Tetragonal Ac4O4BrCl3 from first principles

Ac4O4BrCl3 was modelled from AcOCl (P4/nmm) by replacing 25% of the Cl by Br in an ordered pattern.

How was it computed?
Structure relaxed by r2SCAN in our DFT code. Also run on that structure: the hybrid PBE0 (VASP). Relaxed separately: PBEsol (our DFT code).

Computing times, on virtual CPUs of a shared Intel Xeon (Granite Rapids) server
Method | k-points | One run
r2SCAN (our DFT code) | 5×5×5 | 2.8 min on 2 CPUs
PBEsol (our DFT code) | 5×5×5 | 3.9 min on 1 CPU
PBE0 (VASP) | 3×3×3 | not given
One run is the wall time to compute the 12-atom cell from scratch, at fixed geometry with those k-points, plus any analysis of its bands, orbitals and charges, which differs between methods.

Spin-orbit coupling is left out of the properties listed below, though the crystal holds Ac. The formation energy's elemental references include the Br2 molecule.

Where are the atoms?
The crystal is tetragonal (I4mm). Its primitive cell in POSCAR format:
Ac4O4BrCl3
1.0
-4.2714 4.2714 0
-4.2714 -4.2714 0
4.2714 0 7.2566
O Br Cl Ac
4 1 3 4
Direct
0.0011 0.0011 0.0009
0.4999 0.4999 0.0009
0.0011 0.4999 0.0009
0.4999 0.0011 0.0009
0.0636 0.0636 0.6271
0.5675 0.5675 0.635
0.4321 0.9321 0.3642
0.9321 0.4321 0.3642
0.6638 0.1638 0.8275
0.1638 0.6638 0.8275
0.8363 0.8363 0.1725
0.339 0.339 0.178

What is known of its stability?
At 0 K, r2SCAN finds no imaginary vibration at the zone centre. Its r2SCAN energy of mixing from AcOCl and AcOBr in the P4/nmm structure is +5 meV/atom.

What does the calculation predict?
Property | r2SCAN | PBE0 | PBEsol
Band gap (eV) | 4.86 | 6.48 | 4.16
Formation energy (eV/atom) | −3.477 | n/a | −3.200
Volume per atom (Å³) | 22.07 | n/a | 21.23
Mean static permittivity | 13.4 | n/a | 13.9
Bulk modulus (GPa) | n/a | n/a | 70

In r2SCAN the gap is nearly direct in this ordered cell; the valence edge is mainly O p; the conduction edge is mainly Ac d and Ac f.